Relaxed structures: In2Ga2B4AsP7

The P and As atoms of In2Ga2B4AsP7 were arranged in different patterns on the sites that they share. All patterns used one cell of 16 atoms with 8 of these sites, and the atoms and the lattice relaxed.

In2Ga2B4AsP7 (P1), P1 order with 25% unlike pairs, relaxed in HSE06 (VASP):
16
Lattice="-5.9514 1.7746 -0.0397 0.0005 7.1046 -0.0011 1.042 3.5533 -6.3695" pbc="T T T"
B -4.826 5.335 -6.298
B -4.864 8.879 -6.26
P -2.874 5.329 -5.855
P -2.888 8.885 -5.846
B -2.208 7.107 -4.911
B -2.29 10.66 -4.906
As -0.22 3.556 -4.689
P -0.215 7.108 -4.726
In -5.405 7.151 -3.18
In -5.427 10.615 -3.175
P -2.957 3.551 -3.011
P -2.926 7.11 -3.031
Ga -2.596 1.772 -1.539
Ga -2.612 5.337 -1.54
P -0.36 1.773 -0.83
P -0.359 5.337 -0.836

In2Ga2B4AsP7 (P1), P1 order with 25% unlike pairs, relaxed in PBEsol (VASP):
16
Lattice="-5.9247 1.7624 -0.0384 0.001 7.0574 -0.0025 1.0392 3.531 -6.3531" pbc="T T T"
B -4.802 5.3 -6.274
B -4.835 8.823 -6.252
P -2.862 5.295 -5.84
P -2.875 8.828 -5.833
B -2.198 7.06 -4.913
B -2.283 10.591 -4.898
As -0.221 3.531 -4.664
P -0.216 7.059 -4.738
In -5.374 7.118 -3.161
In -5.402 10.524 -3.154
P -2.936 3.528 -3.005
P -2.898 7.064 -3.033
Ga -2.586 1.76 -1.533
Ga -2.604 5.304 -1.535
P -0.361 1.76 -0.817
P -0.359 5.307 -0.827

In2Ga2B4AsP7 (P1), P1 order with 25% unlike pairs, relaxed in r2SCAN (VASP):
16
Lattice="-5.9524 1.7772 -0.0385 -0.0006 7.1113 -0.0002 1.0425 3.5557 -6.3661" pbc="T T T"
B -4.828 5.339 -6.294
B -4.866 8.888 -6.258
P -2.875 5.333 -5.856
P -2.89 8.894 -5.847
B -2.206 7.113 -4.906
B -2.291 10.67 -4.898
As -0.218 3.558 -4.68
P -0.215 7.114 -4.725
In -5.403 7.161 -3.176
In -5.426 10.62 -3.17
P -2.956 3.554 -3.001
P -2.924 7.117 -3.022
Ga -2.595 1.773 -1.538
Ga -2.614 5.342 -1.54
P -0.365 1.774 -0.833
P -0.366 5.344 -0.84
